Trigonal Ta6CSb from first principles

Ta6CSb was modelled from Ti6CSb (R-3) by replacing Ti by Ta.

The geometry is from r2SCAN (our DFT code, 500 eV cutoff) under symmetry constraints. Values from the hybrid HSE06 (our DFT code), PBEsol (our DFT code) and the hybrid HISS+SOC (our DFT code) follow a separate relaxation.

Computing times, on virtual CPUs of a shared AMD EPYC server
Method | k-points | One run
r2SCAN (our DFT code) | 7×7×7 | 38 s on 1 CPU
PBEsol (our DFT code) | 7×7×7 | 33 s on 1 CPU
r2SCAN+rVV10 (VASP) | 7×7×7 | not given
TM (VASP) | 7×7×7 | not given
HSE06 (our DFT code) | 6×6×6 | 53 s on 4 CPUs
HISS+SOC (our DFT code) | 6×6×6 | 2.2 min on 16 CPUs
One run is the wall time to compute the 8-atom cell from scratch, at fixed geometry with those k-points, plus any analysis of its bands, orbitals and charges, which differs between methods.

The formation energy's elemental references include diamond-cubic C. HSE06 tends to make a metal's bands too wide and its moments too large, so a GGA is often nearer to measurement. HISS+SOC tends to make a metal's bands too wide and its moments too large, so a GGA is often nearer to measurement. HISS is a doubly range-separated hybrid on PBE, with exact exchange only at middle range. The density of states is a broadened average over interpolated bands, and can be 20% or more from the value at the Fermi level itself.

Formation energy (eV/atom): r2SCAN gives −0.118, HSE06 gives −0.172, PBEsol gives −0.108
Volume per atom (Å³): r2SCAN gives 16.96, HSE06 gives 16.90, PBEsol gives 16.66, HISS+SOC gives 16.81
Bulk modulus (GPa): PBEsol gives 208
Density of states at E_F (states/eV per atom): r2SCAN gives 0.66, HSE06 gives 0.54, PBEsol gives 0.71, HISS+SOC gives 0.51
Shear modulus (GPa): PBEsol gives 24
Debye temperature from elasticity (K): PBEsol gives 165
Highest phonon at Γ (cm⁻¹): HSE06 gives 704, PBEsol gives 696

It has no band gap in r2SCAN, and the states at the Fermi level are mainly Ta d. It has none in HSE06 or HISS+SOC either.

At 0 K, PBEsol in the program GPAW finds no imaginary vibration at the zone centre, though the machine-learned potential MACE-MPA-0 finds almost no stiffness against one strain.

Trigonal, R-3 (No. 148, hexagonal axes), with a = 7.969 Å, c = 7.399 Å
C 3a (0, 0, 0)
Ta 18f (0.1936, 0.2439, 0.165)
Sb 3b (0, 0, 1/2)